Tetragonal Hf2RhNiCu2Al2 from first principles

The starting structure is a calculated one from the Open Quantum Materials Database.

Method
We optimised the atoms and lattice with plane-wave r2SCAN, keeping the symmetry. For comparison we relaxed it with the hybrid HSE06.

Computing times, on virtual CPUs of a shared AMD EPYC server
Method | k-points | One run
r2SCAN | 9×9×6 | 1.7 min on 1 CPU
r2SCAN+rVV10 | 9×9×6 | 62 s on 1 CPU
HSE12s | 7×7×5 | 72 s on 6 CPUs
HSE06 | 7×7×5 | 57 s on 6 CPUs
One run is the wall time to compute the 8-atom cell from scratch, at fixed geometry with those k-points, plus any analysis of its bands, orbitals and charges, which differs between methods.

The properties listed below are for a state with no moment on Ni. The resistivity is only the part that phonons cause in a perfect, ordered crystal, by the Boltzmann equation with harmonic phonons and no thermal expansion. In tests, half of 74 compounds measured 1.1 to 2 times r2SCAN's value, or 1.2 to 2.1 times PBEsol's, in part from their defects. A quarter measured more, carbides often several times as much, and a few about a third less than was computed. Spin-orbit coupling is left out, and can matter with Hf: in tests with Ta, W, Re, Ir and Pt, leaving it out put the resistivity 4 to 36% low. With a mean free path under about 3 nm a real metal's resistivity begins to saturate. That is left out, and may be why PBEsol puts titanium's and vanadium's about 25% high. Vanadium's is 60% high in r2SCAN, which makes its coupling too strong. The mean over directions is the inverse of the mean conductivity, and is near a polycrystal's value. HSE06 tends to make a metal's bands too wide and its moments too large, so a GGA is often nearer to measurement.

Structure
data_Hf2RhNiCu2Al2
_symmetry_space_group_name_H-M 'P-4m2'
_symmetry_Int_Tables_number 115
_cell_length_a 4.357
_cell_length_b 4.357
_cell_length_c 6.179
_cell_angle_alpha 90
_cell_angle_beta 90
_cell_angle_gamma 90
loop_
_atom_site_label
_atom_site_fract_x
_atom_site_fract_y
_atom_site_fract_z
Al1 0.5 0 0.2477
Ni1 0 0 0
Cu1 0.5 0.5 0
Cu2 0 0 0.5
Rh1 0.5 0.5 0.5
Hf1 0 0.5 0.2417

Properties
Property | r2SCAN | HSE06
Formation energy (eV/atom) | −0.589 | −0.616
Volume per atom (Å³) | 14.66 | 14.80
Resistivity from phonons at 300 K (mean over directions), in μΩ cm | 52.4 | n/a

It has no band gap in r2SCAN. It has none in HSE12s or HSE06 either.

Stability
At 0 K, r2SCAN finds no imaginary vibration in a supercell of 144 atoms.